Cs2B2ZrO6 (R-3m)

Cs2B2ZrO6 was derived from K2B2ZrO6 (R-3m) by replacing K by Cs.

We optimised the atoms and lattice with plane-wave HSE06 in VASP, keeping the symmetry. We then ran TASK (VASP) on the result. For comparison we relaxed it with r2SCAN (VASP) and the machine-learned potential MACE-MPA-0.

Computing times, on virtual CPUs of a shared Intel Xeon server
Method | k-points | One run
HSE06 (VASP) | 3×3×3 | 6.8 min on 8 CPUs
r2SCAN (VASP) | 6×6×6 | 4.1 min on 1 CPU
TASK (VASP) | 6×6×6 | 4.8 min on 1 CPU
mBJ (VASP) | 6×6×6 | 6.8 min on 1 CPU
B3PW91 (VASP) | 3×3×3 | 3.5 min on 16 CPUs
HSE06+BSE (VASP) | 5×5×5 | 21 min on 16 CPUs
MACE-MPA-0 | n/a | under 1 s on 1 CPU
One run is the wall time to compute the 11-atom cell from scratch, at fixed geometry with those k-points, plus any analysis of its bands, orbitals and charges, which differs between methods. Semilocal runs correct the energies, forces and stresses of HSE06 (VASP) and B3PW91 (VASP) for a coarse k-mesh, and a single run's time leaves them out. The time of a method with +BSE in its name includes its semilocal bands and screening, but not the run whose gap it borrows.

A machine-learned potential finds that this structure, once disturbed, distorts and gains at least 12 meV per atom. TASK is a meta-GGA for band gaps, whose exchange depends strongly on the kinetic energy density, with LDA correlation. The HSE06 k-mesh is coarse, which can put its gap about 0.05 eV off.

The crystal is trigonal, R-3m (No. 166, hexagonal axes), with a = 5.356 Å, c = 22.184 Å. Its sites are B 6c (0, 0, 0.3862); O 18h (0.1848, 0.3697, 0.0543); Cs 6c (0, 0, 0.2191); Zr 3a (0, 0, 0).

Property | Method and value
Band gap (eV) | HSE06 gives 5.21, r2SCAN gives 4.03, TASK gives 5.02
Formation energy (eV/atom) | HSE06 gives −2.710, r2SCAN gives −2.828, MACE-MPA-0 gives −2.719
Volume per atom (Å³) | HSE06 gives 16.70, r2SCAN gives 15.92, MACE-MPA-0 gives 17.81
Bulk modulus (GPa) | MACE-MPA-0 gives 35
Harmonic-mean electron mass (m_e) | r2SCAN gives 1.044, TASK gives 1.257
Shear modulus (GPa) | MACE-MPA-0 gives 23
Debye temperature from elasticity (K) | MACE-MPA-0 gives 303
Highest TO phonon at Γ (cm⁻¹) | MACE-MPA-0 gives 1128

In HSE06 the gap is direct; the valence edge is mainly O p; the conduction edge is mainly Zr d. Excitons were added by the Bethe-Salpeter equation (HSE06+BSE, in VASP), on PBEsol bands moved rigidly to the gap of HSE06. In tests, such excitons' binding energies lay up to 35% above those of published calculations. The ions are held still. In a polar crystal their screening weakens the real binding, at times severalfold if it is well under 1 eV. The equation's k-mesh and limited bands can put its refractive index 5% off, or 10% near the absorption edge. HSE06's gap is often 1 to 3 eV too narrow in a wide-gap crystal, and about 1 eV in a thin film, which puts the excitons too low by as much, and an index up to 15% too high. In HSE06+BSE, the lowest direct exciton's binding energy is 1.00 eV and the mean refractive index at 589 nm is 1.86. The binding energy counts from the smallest direct gap, and that exciton is dark or weak.

At 0 K, PBEsol in the program VASP finds no imaginary vibration at the zone centre.